Crystal record: Cd6SnSSe6 (R3m)

Cd6SnSSe6 was modelled from Pb6SnSSe6 (R3m; itself made from PbSe by substitution) by replacing Pb by Cd.

Our DFT code relaxed the cell in PBEsol, with our DFT code's soft PAW datasets, plane waves to 420 eV, Gaussian smearing of 0.1 eV. A copy was also relaxed with the machine-learned potential MACE-MPA-0 and r2SCAN (our DFT code).

Computing times, on virtual CPUs of a shared AMD EPYC server
Method | k-points | One run
PBEsol (our DFT code) | 9×9×9 | 3.1 min on 2 CPUs
r2SCAN (our DFT code) | 9×9×9 | 2.9 min on 2 CPUs
r2SCAN-L (VASP) | 9×9×9 | not given
MACE-MPA-0 | n/a | under 1 s on 1 CPU
One run is the wall time to compute the 14-atom cell from scratch, at fixed geometry with those k-points, plus any analysis of its bands, orbitals and charges, which differs between methods.

A machine-learned potential finds that this structure, once disturbed, distorts and gains at least 27 meV per atom. The formation energy's elemental references include the S8 molecule. The density of states is a broadened average over interpolated bands, and can be 20% or more from the value at the Fermi level itself.

Property | PBEsol | MACE-MPA-0 | r2SCAN
Formation energy (eV/atom) | −0.490 | −0.480 | −0.635
Volume per atom (Å³) | 22.39 | 23.79 | 23.12
Bulk modulus (GPa) | 70 | n/a | 68
Density of states within 0.4 eV of E_F (states/eV per atom) | 0.12 | n/a | 0.09
Shear modulus (GPa) | 31 | n/a | 31
Debye temperature from elasticity (K) | 250 | n/a | 251
Highest phonon at Γ (cm⁻¹) | 217 | 208 | 227

It has no band gap in PBEsol, and the states at the Fermi level are mainly Se p and Cd s.

At 0 K, PBEsol finds no imaginary vibration at the zone centre, though MACE-MPA-0 finds a vibration that is very soft or unstable.

The crystal is trigonal, R3m (No. 160, hexagonal axes), with a = 3.986 Å, c = 68.344 Å. Its sites are S 3a (0, 0, 0.6433); Se 3a (0, 0, 0.3558), 3a (0, 0, 0.0701), 3a (0, 0, 0.7846), 3a (0, 0, 0.4982), 3a (0, 0, 0.2171), 3a (0, 0, 0.9308); Sn 3a (0, 0, 0.8577); Cd 3a (0, 0, 0.9990), 3a (0, 0, 0.7128), 3a (0, 0, 0.4266), 3a (0, 0, 0.1405), 3a (0, 0, 0.5748), 3a (0, 0, 0.2887).